TaTiMoRh (P4mm)

TaTiMoRh was modelled from TaNbMoRh (P4mm) by replacing Nb by Ti.

How was it computed?
r2SCAN: meta-GGA DFT (our DFT code), gave the structure
HSE06: hybrid DFT (our DFT code), relaxed for itself

Computing times, on virtual CPUs of a shared AMD EPYC server
Method | k-points | One run
r2SCAN (our DFT code) | 12×12×6 | 54 s on 1 CPU
SCAN (VASP) | 12×12×6 | not given
HSEsol (our DFT code) | 10×10×5 | 2 min on 2 CPUs
HSE06 (our DFT code) | 10×10×5 | 51 s on 4 CPUs
One run is the wall time to compute the 4-atom cell from scratch, at fixed geometry with those k-points, plus any analysis of its bands, orbitals and charges, which differs between methods.

The plasma energy is the unscreened one, from the bands' slopes on the Fermi surface, which was sampled on a fine grid of its own, and not on the k-mesh. It is not the plasmon's energy, which is shifted by transitions between bands. Among metals that have been measured, Drude fits to optical data mostly come within 10% of such values for simple and noble metals. They are up to about 40% lower for transition metals and their compounds, and lower still for strongly correlated ones. The mean over directions is a root mean square, and can be far from the value in any one direction: here the values in the basal plane and along c differ by a factor of up to 1.5. Spin-orbit coupling can matter with Ta: in tests on metals with 5d elements, it lowered the plasma energy by 5% typically and 17% at most. The resistivity is only the part that phonons cause in a perfect, ordered crystal, by the Boltzmann equation with harmonic phonons and no thermal expansion. In tests, half of 74 compounds measured 1.1 to 2 times r2SCAN's value, or 1.2 to 2.1 times PBEsol's, in part from their defects. A quarter measured more, carbides often several times as much, and a few about a third less than was computed. Spin-orbit coupling is left out, and can matter with Ta: in tests with Ta, W, Re, Ir and Pt, leaving it out put the resistivity 4 to 36% low. The mean over directions is the inverse of the mean conductivity, and is near a polycrystal's value. HSE06 tends to make a metal's bands too wide and its moments too large, so a GGA is often nearer to measurement.

What does the calculation predict?
Method | Formation energy (eV/atom) | Volume per atom (Å³) | Resistivity from phonons at 300 K (mean over directions), in μΩ cm | Drude plasma energy (mean over directions), in eV
r2SCAN | −0.481 | 15.75 | 19.5 | 3.46
HSE06 | −0.561 | 15.63 | n/a | n/a

It has no band gap in r2SCAN. It has none in HSEsol or HSE06 either.

What is known of its stability?
At 0 K, r2SCAN finds no imaginary vibration in a supercell of 128 atoms.

Where are the atoms?
Tetragonal, P4mm (No. 99), with a = 3.168 Å, c = 6.278 Å
Ti 1a (0, 0, 0.491)
Mo 1b (1/2, 1/2, 0.248)
Rh 1b (1/2, 1/2, 0.744)
Ta 1a (0, 0, 0.001)